Crystal record: SrSnS3 (Imma)

The starting structure is that of SrSnO3 (Imma), with O replaced by S.

Method
The geometry is from PBEsol (VASP, 450 eV cutoff) under symmetry constraints. Values from the machine-learned potential PET-OMAD-S and r2SCAN (VASP) follow a separate relaxation.

Computing times, on virtual CPUs of a shared server
Method | k-points | One run
PBEsol (VASP) | 6×6×6 | 5.4 min on 1 CPU
r2SCAN (VASP) | 6×6×6 | 1.8 min on 8 CPUs
PET-OMAD-S | n/a | under 1 s on 1 CPU
One run is the wall time to compute the 10-atom cell from scratch, at fixed geometry with those k-points, plus any analysis of its bands, orbitals and charges, which differs between methods.

A machine-learned potential finds that this structure, once disturbed, distorts and gains at least 21 meV per atom. The formation energy's elemental references include the S8 molecule.

Structure
The crystal is orthorhombic (Imma). Its primitive cell in POSCAR format:
SrSnS3
1.0
-3.4498 4.9421 3.5175
3.4498 -4.9421 3.5175
3.4498 4.9421 -3.5175
S Sr Sn
6 2 2
Direct
0.6845 0 0.1845
0.3155 0.5 0.3155
0.3155 0 0.8155
0.6845 0.5 0.6845
0.8501 0.6001 0.25
0.1499 0.3999 0.75
0.7313 0.9813 0.75
0.2687 0.0187 0.25
0.5 0.5 0
0 0.5 0.5

Sr has 5 S at 2.94 to 2.99 Å; Sn has 6 S at 2.55 to 2.57 Å.

Properties
Property | PBEsol | PET-OMAD-S | r2SCAN
Band gap (eV) | 0.21 | n/a | 0.36
Formation energy (eV/atom) | −1.021 | −1.029 | n/a
Volume per atom (Å³) | 23.99 | 23.88 | 24.36

Stability
At 0 K, PET-OMAD-S finds it unstable, with imaginary vibration at the zone centre (down to 86i cm⁻¹).